Crystal record: Zr9W3MoCo (P63/mmc)

The starting structure is that of Hf9Mo4Fe (P63/mmc), with Fe replaced by Co, Hf replaced by Zr, and the Mo on one of its sites replaced by W.

Method
VASP relaxed the atoms and the lattice in PBE, with PBE PAW potentials (Co, Zr_sv, Mo_pv, W_sv), a 520 eV cutoff, Gaussian smearing of 0.1 eV and 4×4×3 k-points along the computed cell's own vectors. The spins are collinear and spin–orbit coupling is left out, so no moment has an orbital part. An atom's moment is the part within a sphere round it, so the atoms' moments needn't add up to the cell's.

Computing times, on virtual CPUs of a shared server
Method | k-points | Work | Runs | Total CPU time
PBE (VASP) | 4×4×3 | 1 cell of 28 atoms, relaxed | 3 | 4 h
A total includes any relaxation, mostly from another method's geometry, and further runs for band edges, spin states, other properties or references, whose cells and meshes can differ.

The PBE formation energy is against the pure elements, each relaxed by the same method, and has no fitted corrections. In a test on known compounds, such values lay typically 0.05 eV per atom from measured enthalpies, and over 0.18 in one case of ten. It doesn't show whether the crystal is stable against other compounds.

Structure
The crystal is hexagonal, P63/mmc (No. 194), with a = 8.803 Å, c = 8.457 Å. These and the sites are of the conventional cell, and the computed one has 28 atoms.

Element | Site | Position | Spin moment in PBE (μB)
Co | 2c | 1/3, 2/3, 1/4 | 0.00
Zr | 12k | 0.2004, 0.4008, 0.0590 | 0.00
Zr | 6h | 0.5426, 0.0853, 1/4 | 0.00
Mo | 2a | 0, 0, 0 | 0.00
W | 6h | 0.2202, 0.1101, 1/4 | 0.00

Results
Net spin moment of the 28-atom cell: PBE gives 0.00 μB
Formation energy: PBE gives −0.107 eV/atom
Volume: PBE gives 20.27 Å³ per atom

In PBE the state given has no atom with a moment of 0.1 μB or more, and no gap or one of under 0.1 eV. Its spins started with sizes of 2.5 μB on Co. The crystal was first relaxed from a start with parallel spins, and one other pattern of signs was then tried at that geometry. That ended with much the same moments as the first. An order that wasn't tried may lie lower. The relaxation kept the symmetry of the atoms and their starting spins. Any distortions of under 0.02 Å were then averaged out.